Relaxed structures: Ag2MgC2O6

In Ag2MgC2O6, a fraction x of the Ag atoms was replaced by Li. Every composition used one cell of 22 atoms with 4 of these sites, and the atoms and the lattice relaxed.

Ag2MgC2O6 (P-1), relaxed in PBEsol (VASP):
{"group": "P-1", "cell": {"a": 4.952, "b": 4.952, "c": 6.329, "alpha": 113.03, "beta": 90.0, "gamma": 119.99}, "sites": [["Ag", "2i", 0.1958, 0.3917, 0.5875], ["C", "2i", 0.4043, 0.8087, 0.2132], ["Mg", "1a", 0, 0, 0], ["O", "2i", 0.1805, 0.8728, 0.2161], ["O", "2i", 0.3079, 0.9647, 0.7839], ["O", "2i", 0.3431, 0.5237, 0.2163]]}

LiAgMgC2O6 (P1), relaxed in PBEsol (VASP):
22
Lattice="2.4416 4.2284 0.0032 2.4338 -1.4093 -5.4634 -4.8881 2.8173 -5.4716" pbc="T T T"
O -1.2 4.524 -9.736
Ag -0.014 2.818 -8.737
Li -2.446 1.409 -7.368
C -0.005 0 -6.718
O 0.556 1.172 -6.727
O -1.711 3.156 -6.73
O 3.171 3.157 -6.724
O 1.141 4.129 -6.724
C -2.446 4.228 -6.72
O -1.884 5.4 -6.73
Mg -0.006 2.818 -5.508
O 2.063 0.172 -4.263
C 2.433 1.409 -4.281
O -1.193 1.706 -4.27
O -3.336 2.346 -4.268
O 1.546 2.347 -4.262
O -0.378 4.399 -4.265
C -0.007 5.636 -4.284
Ag 2.434 4.228 -3.268
Li 0.002 2.819 -1.899
O 1.148 1.31 -1.258
Mg 0 0 -0.042

Li2MgC2O6 (P-1), relaxed in PBEsol (VASP):
{"group": "P-1", "cell": {"a": 4.696, "b": 4.697, "c": 5.894, "alpha": 66.59, "beta": 66.6, "gamma": 60.02}, "sites": [["C", "2i", 0.4126, 0.4129, 0.7611], ["Li", "2i", 0.2026, 0.2023, 0.3935], ["Mg", "1a", 0, 0, 0], ["O", "2i", 0.1512, 0.7009, 0.7584], ["O", "2i", 0.2993, 0.6112, 0.2415], ["O", "2i", 0.3886, 0.1516, 0.758]]}
